Triclinic InGa2Al3As3P3 from first principles

InGa2Al3As3P3 was built from InGa2Al3As6 (Cm; itself made from GaAs by substitution) by replacing 50% of the As by P in an ordered pattern.

We optimised the atoms and lattice with plane-wave PBEsol in VASP. We then ran the hybrid HSEsol (VASP) on the result.

Computing times, on virtual CPUs of a shared server
Method | k-points | One run
PBEsol (VASP) | 3×3×2 | 5.4 min on 2 CPUs
r2SCAN (VASP) | 3×3×2 | 5.1 min on 6 CPUs
HSEsol (VASP) | 2×2×1 | 5.1 min on 6 CPUs
One run is the wall time to compute the 24-atom cell from scratch, at fixed geometry with those k-points, plus any analysis of its bands, orbitals and charges, which differs between methods.

The formation energy's elemental references include orthorhombic P.

Band gap (eV): PBEsol gives 1.05, HSEsol gives 1.88
Formation energy (eV/atom): PBEsol gives −0.381
Volume per atom (Å³): PBEsol gives 22.34

In PBEsol the gap is direct in this ordered cell; the valence edge is mainly As p and P p; the conduction edge is mainly Ga s and P s.

At 0 K, the machine-learned potential PET-OMAD-S finds no imaginary vibration at the zone centre. Its PBEsol energy of mixing from InGa2Al3As6 and InGa2Al3P6 in the P1 structure is +7 meV/atom.

The crystal is triclinic (P1). Its primitive cell in POSCAR format:
InGa2Al3As3P3
1.0
1.5045 -7.8215 -0.0009
-1.4975 -4.3433 6.5043
-8.2898 0.4303 -6.499
Al Ga P As In
6 4 6 6 2
Direct
0.4933 0.0017 0.9941
0.0045 0.9996 0
0.4944 0.498 0.9924
0.0076 0.4939 0.9988
0.1604 0.3343 0.33
0.6735 0.3316 0.3377
0.3401 0.6639 0.6723
0.8289 0.6677 0.6677
0.3383 0.1693 0.6727
0.8262 0.1721 0.6673
0.0071 0.6052 0.2405
0.9925 0.1371 0.2452
0.6668 0.9646 0.5965
0.6665 0.4592 0.5843
0.3333 0.2917 0.9152
0.3335 0.7916 0.9178
0.5085 0.6037 0.2401
0.4924 0.1382 0.2452
0.1671 0.9643 0.5961
0.1663 0.4584 0.5828
0.8323 0.293 0.9159
0.834 0.7915 0.9189
0.1616 0.8352 0.3313
0.6707 0.8341 0.3374